Computed properties of In2AlN2As (Imm2)

This crystal was derived from In2AlP2As (Imm2; itself made from InP by substitution) by replacing P by N.

Method
We optimised the atoms and lattice with plane-wave PBEsol in VASP, keeping the symmetry. For comparison we relaxed it with the machine-learned potential MACE-MPA-0.

Computing times, on virtual CPUs of a shared server
Method | k-points | One run
PBEsol (VASP) | 9×9×9 | 3.2 min on 1 CPU
r2SCAN (VASP) | 9×9×9 | 2.4 min on 4 CPUs
MACE-MPA-0 | n/a | 1.4 s on 1 CPU
One run is the wall time to compute the 6-atom cell from scratch, at fixed geometry with those k-points, plus any analysis of its bands, orbitals and charges, which differs between methods.

The density of states is a broadened average over interpolated bands, and can be 20% or more from the value at the Fermi level itself. The hardness isn't simulated, but is estimated as 0.151 times the shear modulus, by Teter's empirical rule. In tests on known covalent crystals, that was typically within 20% of the measured hardness, and at times 50% off. It leaves out the hardening of real samples by alloying, dopants and other defects.

Structure
Orthorhombic, Imm2 (No. 44), with a = 3.674 Å, b = 10.585 Å, c = 5.291 Å
Al 2b (0, 1/2, 0.074)
N 4d (0, 0.3411, 0.236)
As 2a (0, 0, 0.279)
In 4d (0, 0.1865, 0.962)

Stability
At 0 K, PBEsol finds no imaginary vibration at the zone centre.

Properties
Property | PBEsol | MACE-MPA-0
Formation energy (eV/atom) | −0.276 | −0.269
Volume per atom (Å³) | 17.15 | 17.54
Bulk modulus (GPa) | 109 | 100
Vickers hardness estimate (GPa) | 7.1 | 5.5
Density of states at E_F (states/eV per atom) | 0.04 | n/a
Shear modulus (GPa) | 47 | 36
Debye temperature from elasticity (K) | 368 | 325
Highest phonon at Γ (cm⁻¹) | 662 | 650

It has no band gap in PBEsol, and the states at the Fermi level are mainly As p. Local-orbital LDA in the program CP2K disagrees on the formation energy, giving −0.419 eV/atom.